Computed properties of Hf2Zr5N7 (R-3m)

The starting structure is that of ZrN (Fm-3m), with 2/7 of the Zr replaced by Hf in one ordered arrangement.

Method
Structure relaxed by PBE in the program VASP. Relaxed separately: the machine-learned potential SevenNet-0.

Computing times, on virtual CPUs of a shared server
Method | k-points | One run
PBE (VASP) | 11×11×11 | 3 min on 12 CPUs
SevenNet-0 | n/a | under 1 s on 1 CPU
One run is the wall time to compute the 14-atom cell from scratch, at fixed geometry with those k-points, plus any analysis of its bands, orbitals and charges, which differs between methods.

The density of states is a broadened average over interpolated bands, and can be 20% or more from the value at the Fermi level itself. The k-mesh alone can make changes of about 3% in the density of states, so its trend here is hardly resolved.

Properties
Method | Formation energy (eV/atom) | Volume per atom (Å³) | Bulk modulus (GPa) | Density of states within 0.4 eV of E_F (states/eV per atom)
PBE | −1.761 | 12.00 | n/a | 0.33
SevenNet-0 | −1.732 | 12.12 | 266 | n/a

It has no band gap in PBE, and the states at the Fermi level are mainly Zr d and Hf d.

Stability
At 0 K, SevenNet-0 finds no imaginary vibration in a supercell of 56 atoms.

Structure
The crystal is trigonal (R-3m). Its primitive cell in extended XYZ format, in Å:
14
Lattice="-3.2384 0 0 -1.6192 -2.8045 0 1.6192 0.9348 18.5019" pbc="T T T"
N -1.619 -0.935 13.236
N -3.238 -1.87 10.582
N 0 0 7.919
N -1.619 -0.935 5.265
N -3.238 -1.87 2.562
N 0 0 0
N 0 0 15.94
Zr 0 0 11.912
Zr -1.619 -0.935 9.251
Zr -3.238 -1.87 6.59
Zr 0 0 3.938
Zr -3.238 -1.87 14.564
Hf -1.619 -0.935 1.315
Hf -1.619 -0.935 17.187